Relaxed structures: Si2CGe

Films of Si2CGe with (110) faces were cut to different thicknesses. Each has the bulk's composition, and bare surfaces. Indices refer to the conventional cell of the ordered crystal (Fmm2). The in-plane lattice was held at the bulk's, and all atoms relaxed.

The (110) surface of Si2CGe (Fmm2), 4.9 Å film, relaxed in r2SCAN (VASP):
12
Lattice="8.4653 0 0 0 4.7549 0 0 0 17.3285" pbc="T T F"
Si 4.518 2.089 6.192
Ge 2.602 0.716 7.093
C 5.299 0.882 7.28
Si 4.497 4.004 7.536
Si 0.187 2.634 8.233
C 1.458 1.272 8.664
Ge 6.662 1.272 8.664
Si 0.187 4.666 9.096
Si 4.497 3.296 9.793
C 5.299 1.663 10.048
Ge 2.602 1.829 10.236
Si 4.518 0.456 11.136

The (110) surface of Si2CGe (Fmm2), 4.9 Å film, relaxed in PBEsol (Quantum ESPRESSO):
12
Lattice="8.4516 0 0 0 4.7551 0 0 0 17.3285" pbc="T T F"
Si 4.498 2.087 6.175
Ge 2.603 0.703 7.108
C 5.279 0.888 7.283
Si 4.508 3.993 7.536
Si 0.192 2.634 8.214
C 1.458 1.273 8.664
Ge 6.641 1.273 8.664
Si 0.192 4.666 9.115
Si 4.508 3.308 9.792
C 5.279 1.657 10.045
Ge 2.603 1.842 10.22
Si 4.498 0.458 11.153

The (110) surface of Si2CGe (Fmm2), 6.5 Å film, relaxed in r2SCAN (VASP):
16
Lattice="8.4653 0 0 0 4.7549 0 0 0 18.9508" pbc="T T F"
Si 4.188 2.133 6.785
Ge 2.11 0.777 6.906
C 5.431 0.956 7.242
Si 4.268 4.348 7.561
Si 0.561 2.49 8.157
Ge 6.918 1.295 8.437
C 1.609 1.193 8.99
Si 0.311 4.589 9.2
Si 4.543 3.347 9.751
C 5.842 1.989 9.961
Ge 2.685 1.886 10.514
Si 4.793 0.691 10.793
Si 0.035 3.588 11.39
C 1.199 2.225 11.708
Ge 6.343 2.404 12.045
Si 8.42 1.048 12.166

The (110) surface of Si2CGe (Fmm2), 6.5 Å film, relaxed in PBEsol (Quantum ESPRESSO):
16
Lattice="8.4516 0 0 0 4.7551 0 0 0 18.9508" pbc="T T F"
Si 4.146 2.162 6.843
Ge 2.075 0.747 6.915
C 5.426 0.992 7.261
Si 4.25 4.394 7.59
Si 0.593 2.536 8.173
Ge 6.927 1.325 8.436
C 1.625 1.207 8.988
Si 0.314 4.626 9.216
Si 4.54 3.311 9.735
C 5.85 1.974 9.963
Ge 2.701 1.856 10.514
Si 4.819 0.645 10.778
Si 0.024 3.543 11.361
C 1.2 2.189 11.689
Ge 6.301 2.434 12.036
Si 8.372 1.019 12.108

The (110) surface of Si2CGe (Fmm2), 8.1 Å film, relaxed in r2SCAN (VASP):
20
Lattice="8.4653 0 0 0 4.7549 0 0 0 20.5731" pbc="T T F"
Si 4.323 2.03 6.637
Ge 2.336 0.603 7.09
C 5.416 0.857 7.378
Si 4.405 4.115 7.574
Si 0.294 2.678 8.086
Ge 6.784 1.341 8.671
C 1.455 1.319 8.76
Si 0.218 4.708 9.195
Si 4.481 3.265 9.742
Ge 2.579 1.909 10.287
C 5.719 1.909 10.287
Si 4.481 0.552 10.831
Si 0.218 3.864 11.378
C 1.455 2.499 11.813
Ge 6.784 2.477 11.903
Si 0.294 1.14 12.487
Si 4.405 4.458 12.999
C 5.416 2.96 13.195
Ge 2.336 3.214 13.483
Si 4.323 1.787 13.936

The (110) surface of Si2CGe (Fmm2), 8.1 Å film, relaxed in PBEsol (Quantum ESPRESSO):
20
Lattice="8.4516 0 0 0 4.7551 0 0 0 20.5731" pbc="T T F"
Si 4.273 2.043 6.667
Ge 2.3 0.573 7.106
C 5.407 0.882 7.384
Si 4.403 4.136 7.589
Si 0.317 2.7 8.098
Ge 6.776 1.365 8.665
C 1.461 1.331 8.773
Si 0.216 4.732 9.208
Si 4.493 3.262 9.747
Ge 2.589 1.909 10.287
C 5.73 1.909 10.287
Si 4.493 0.555 10.827
Si 0.216 3.84 11.365
C 1.461 2.486 11.8
Ge 6.776 2.452 11.909
Si 0.317 1.117 12.476
Si 4.403 4.437 12.984
C 5.407 2.936 13.189
Ge 2.3 3.244 13.468
Si 4.273 1.774 13.906

The (110) surface of Si2CGe (Fmm2), 9.7 Å film, relaxed in r2SCAN (VASP):
24
Lattice="8.4653 0 0 0 4.7549 0 0 0 22.1955" pbc="T T F"
Si 4.205 2.198 6.831
Ge 2.132 0.936 6.978
C 5.386 0.978 7.333
Si 4.249 4.346 7.535
Si 0.4 2.53 8.09
Ge 6.819 1.287 8.582
C 1.497 1.301 8.96
Si 0.31 4.624 9.148
Si 4.427 3.309 9.703
C 5.75 1.967 10.188
Ge 2.601 1.899 10.439
Si 4.551 0.593 10.833
Si 0.319 3.86 11.363
Ge 6.833 2.555 11.756
C 1.517 2.486 12.008
Si 0.194 1.145 12.492
Si 4.542 4.585 13.048
C 5.73 3.153 13.236
Ge 2.586 3.167 13.613
Si 4.633 1.924 14.105
Si 0.016 0.107 14.66
C 1.153 3.476 14.862
Ge 6.365 3.518 15.217
Si 8.438 2.256 15.365

The (110) surface of Si2CGe (Fmm2), 9.7 Å film, relaxed in PBEsol (Quantum ESPRESSO):
24
Lattice="8.4516 0 0 0 4.7551 0 0 0 22.1955" pbc="T T F"
Si 4.152 2.218 6.891
Ge 2.083 0.891 6.975
C 5.382 1.014 7.353
Si 4.232 4.389 7.56
Si 0.413 2.568 8.122
Ge 6.819 1.311 8.589
C 1.499 1.317 8.971
Si 0.308 4.652 9.171
Si 4.438 3.297 9.698
C 5.762 1.97 10.192
Ge 2.609 1.899 10.44
Si 4.563 0.594 10.818
Si 0.337 3.86 11.378
Ge 6.834 2.555 11.755
C 1.536 2.484 12.004
Si 0.212 1.156 12.498
Si 4.534 4.557 13.024
C 5.725 3.137 13.224
Ge 2.593 3.143 13.606
Si 4.639 1.886 14.074
Si 0.006 0.065 14.636
C 1.156 3.44 14.843
Ge 6.309 3.562 15.221
Si 8.377 2.236 15.304
